Relaxed structures: FeCo3Ni

Biaxial strain was applied to FeCo3Ni in the (001) plane. Positive strain is tensile. Indices refer to the conventional cell of the ordered crystal (Cm). The atoms and the rest of the lattice relaxed, so that the only stress is the imposed one.

FeCo3Ni (Cm), -0.75% biaxial strain in the (001) plane, spin-polarized, relaxed in PBEsol (VASP):
{"group": "Cm", "cell": {"a": 8.074, "b": 2.435, "c": 6.049, "beta": 118.42}, "sites": [["Co", "2a", 0.0978, 0.5, 0.3974], ["Co", "2a", 0.2015, 0, 0.8005], ["Co", "2a", 0.2988, 0.5, 0.1977], ["Fe", "2a", 0.4005, 0, 0.6018], ["Ni", "2a", 0.0014, 0, 0.0025]]}

FeCo3Ni (Cm), -1.5% biaxial strain in the (001) plane, spin-polarized, relaxed in PBEsol (VASP):
{"group": "Cm", "cell": {"a": 8.013, "b": 2.417, "c": 6.06, "beta": 117.78}, "sites": [["Co", "2a", 0.0978, 0.5, 0.397], ["Co", "2a", 0.2016, 0, 0.8008], ["Co", "2a", 0.2986, 0.5, 0.1976], ["Fe", "2a", 0.4005, 0, 0.602], ["Ni", "2a", 0.0014, 0, 0.0026]]}

FeCo3Ni (Cm), -2.25% biaxial strain in the (001) plane, spin-polarized, relaxed in PBEsol (VASP):
{"group": "Cm", "cell": {"a": 7.952, "b": 2.398, "c": 6.072, "beta": 117.14}, "sites": [["Co", "2a", 0.0978, 0.5, 0.3965], ["Co", "2a", 0.2018, 0, 0.8012], ["Co", "2a", 0.2984, 0.5, 0.1974], ["Fe", "2a", 0.4006, 0, 0.6022], ["Ni", "2a", 0.0014, 0, 0.0027]]}

FeCo3Ni (Cm), -2.25% biaxial strain in the (001) plane, other dimensions held, spin-polarized, relaxed in PBEsol (VASP):
{"group": "Cm", "cell": {"a": 7.952, "b": 2.398, "c": 6.008, "beta": 118.52}, "sites": [["Co", "2a", 0.0981, 0.5, 0.3976], ["Co", "2a", 0.2012, 0, 0.8004], ["Co", "2a", 0.2989, 0.5, 0.1978], ["Fe", "2a", 0.4004, 0, 0.6017], ["Ni", "2a", 0.0013, 0, 0.0025]]}
